Monoclinic Hg6S3Se2Te from first principles

Hg6S3Se2Te was derived from Cd6S3Se2Te (Cm; itself made from CdS by substitution) by replacing Cd by Hg.

How was it computed?
Structure relaxed by PBEsol in the program Quantum ESPRESSO. Relaxed separately: the machine-learned potential PET-OMAD-S.

Computing times, on virtual CPUs of a shared server
Method | k-points | One run
PBEsol (Quantum ESPRESSO) | 6×6×3 | 3.4 min on 8 CPUs
r2SCAN (VASP) | 6×6×3 | not given
PET-OMAD-S | n/a | under 1 s on 1 CPU
One run is the wall time to compute the 12-atom cell from scratch, at fixed geometry with those k-points, plus any analysis of its bands, orbitals and charges, which differs between methods.

The formation energy's elemental references include the S8 molecule.

Where are the atoms?
data_Hg6S3Se2Te
_symmetry_space_group_name_H-M 'Cm'
_symmetry_Int_Tables_number 8
_cell_length_a 15.869
_cell_length_b 4.296
_cell_length_c 10.24
_cell_angle_alpha 90
_cell_angle_beta 105.4
_cell_angle_gamma 90
loop_
_atom_site_label
_atom_site_fract_x
_atom_site_fract_y
_atom_site_fract_z
S1 0.8503 0 0.8229
S2 0.5122 0 0.1458
S3 0.565 0 0.7733
Se1 0.2365 0 0.0887
Se2 0.9099 0 0.4292
Hg1 0.7205 0 0.9305
Hg2 0.1038 0 0.2043
Hg3 0.3914 0 0.2722
Hg4 0.7909 0 0.5656
Hg5 0.0551 0 0.6348
Hg6 0.4397 0 0.8932
Te1 0.1788 0 0.4855

What does the calculation predict?
Property | PBEsol | PET-OMAD-S
Formation energy (eV/atom) | −0.155 | −0.171
Volume per atom (Å³) | 28.04 | 27.89
Bulk modulus (GPa) | n/a | 50

It has no band gap in PBEsol.

What is known of its stability?
At 0 K, PET-OMAD-S finds no imaginary vibration in a supercell of 24 atoms.